Relaxed structures: Sc2SeTe2

In a sheet of Sc2SeTe2, every Sc atom was replaced by Ga or Bi. Each began in the structure of Sc2SeTe2, and the atoms and the in-plane lattice relaxed within its symmetry.

A sheet of Ga2SeTe2, held on the lattice of Sc2SeTe2, relaxed in PBEsol (VASP):
5
Lattice="3.9389 0 0 -1.9694 3.4112 0 0 0 19.531" pbc="T T F"
Te 0 2.274 6.609
Ga 0 0 8.09
Se 1.969 1.137 9.765
Ga 0 2.274 11.441
Te 0 0 12.922
